Relaxed structures: CsAuO

Films of CsAuO with (100) faces were cut to different thicknesses. Each has the bulk's composition, and bare surfaces. The in-plane lattice was held at the bulk's, and all atoms relaxed.

CsAuO (Cmcm), relaxed in r2SCAN (VASP):
{"group": "Cmcm", "cell": {"a": 5.835, "b": 10.683, "c": 5.93}, "sites": [["Au", "4b", 0, 0.5, 0], ["Cs", "4c", 0, 0.1898, 0.75], ["O", "4c", 0, 0.371, 0.25]]}

The (100) surface of CsAuO (Cmcm), 5.8 Å film, relaxed in r2SCAN (VASP):
12
Lattice="5.9311 0 0 0 10.6839 0 0 0 15.8987" pbc="T T F"
Cs 4.448 3.079 6.333
Cs 1.483 7.605 6.333
Au 0 0 6.937
Au 2.966 0 6.937
O 1.483 1.381 6.909
O 4.448 9.302 6.909
O 4.448 3.961 8.99
Au 0 5.342 8.962
Au 2.966 5.342 8.962
O 1.483 6.723 8.99
Cs 1.483 2.263 9.566
Cs 4.448 8.421 9.566

The (100) surface of CsAuO (Cmcm), 5.8 Å film, relaxed in PBEsol (VASP):
12
Lattice="5.831 0 0 0 10.5656 0 0 0 15.8987" pbc="T T F"
Cs 4.373 3.039 6.35
Cs 1.458 7.526 6.35
Au 0 0 6.942
Au 2.916 0 6.942
O 1.458 1.394 6.914
O 4.373 9.171 6.914
O 4.373 3.889 8.985
Au 0 5.283 8.956
Au 2.916 5.283 8.956
O 1.458 6.677 8.985
Cs 1.458 2.244 9.549
Cs 4.373 8.322 9.549

The (100) surface of CsAuO (Cmcm), 8.7 Å film, relaxed in r2SCAN (VASP):
18
Lattice="5.9311 0 0 0 10.6839 0 0 0 18.7974" pbc="T T F"
Au 0 0 6.546
Au 2.966 0 6.546
O 1.483 1.388 6.535
O 4.448 9.296 6.535
Cs 4.448 3.116 6.556
Cs 1.483 7.568 6.556
Cs 1.483 1.961 9.399
O 4.448 3.961 9.399
Au 0 5.342 9.399
Au 2.966 5.342 9.399
O 1.483 6.723 9.399
Cs 4.448 8.723 9.399
Cs 4.448 3.116 12.241
Cs 1.483 7.568 12.241
Au 0 0 12.251
Au 2.966 0 12.251
O 1.483 1.388 12.263
O 4.448 9.296 12.263

The (100) surface of CsAuO (Cmcm), 8.7 Å film, relaxed in PBEsol (VASP):
18
Lattice="5.831 0 0 0 10.5656 0 0 0 18.7974" pbc="T T F"
Au 0 0 6.568
Au 2.916 0 6.568
O 1.458 1.399 6.558
Cs 4.373 3.073 6.58
Cs 1.458 7.492 6.58
O 4.373 9.166 6.558
Cs 1.458 1.94 9.399
O 4.373 3.888 9.399
Au 0 5.283 9.399
Au 2.916 5.283 9.399
O 1.458 6.677 9.399
Cs 4.373 8.626 9.399
Au 0 0 12.229
Au 2.916 0 12.229
O 1.458 1.399 12.24
Cs 4.373 3.073 12.217
Cs 1.458 7.492 12.217
O 4.373 9.166 12.24

The (100) surface of CsAuO (Cmcm), 11.6 Å film, relaxed in r2SCAN (VASP):
24
Lattice="5.9311 0 0 0 10.6839 0 0 0 21.6961" pbc="T T F"
Cs 4.448 3.104 6.455
Cs 1.483 7.58 6.455
Au 0 0 6.706
Au 2.966 0 6.706
O 1.483 1.385 6.691
O 4.448 9.299 6.691
O 4.448 3.964 9.209
Au 0 5.342 9.204
Au 2.966 5.342 9.204
O 1.483 6.72 9.209
Cs 1.483 2.007 9.514
Cs 4.448 8.676 9.514
Cs 4.448 3.335 12.182
Cs 1.483 7.349 12.182
Au 0 0 12.492
Au 2.966 0 12.492
O 1.483 1.378 12.487
O 4.448 9.306 12.487
O 4.448 3.957 15.005
Au 0 5.342 14.99
Au 2.966 5.342 14.99
O 1.483 6.727 15.005
Cs 1.483 2.238 15.241
Cs 4.448 8.446 15.241

The (100) surface of CsAuO (Cmcm), 11.6 Å film, relaxed in PBEsol (VASP):
24
Lattice="5.831 0 0 0 10.5656 0 0 0 21.6961" pbc="T T F"
Cs 4.373 3.062 6.477
Cs 1.458 7.504 6.477
Au 0 0 6.729
Au 2.916 0 6.729
O 1.458 1.397 6.715
O 4.373 9.168 6.715
O 4.373 3.891 9.207
Au 0 5.283 9.201
Au 2.916 5.283 9.201
O 1.458 6.674 9.207
Cs 1.458 1.987 9.518
Cs 4.373 8.578 9.518
Cs 4.373 3.296 12.178
Cs 1.458 7.27 12.178
Au 0 0 12.495
Au 2.916 0 12.495
O 1.458 1.391 12.489
O 4.373 9.174 12.489
O 4.373 3.885 14.981
Au 0 5.283 14.967
Au 2.916 5.283 14.967
O 1.458 6.68 14.981
Cs 1.458 2.221 15.22
Cs 4.373 8.345 15.22
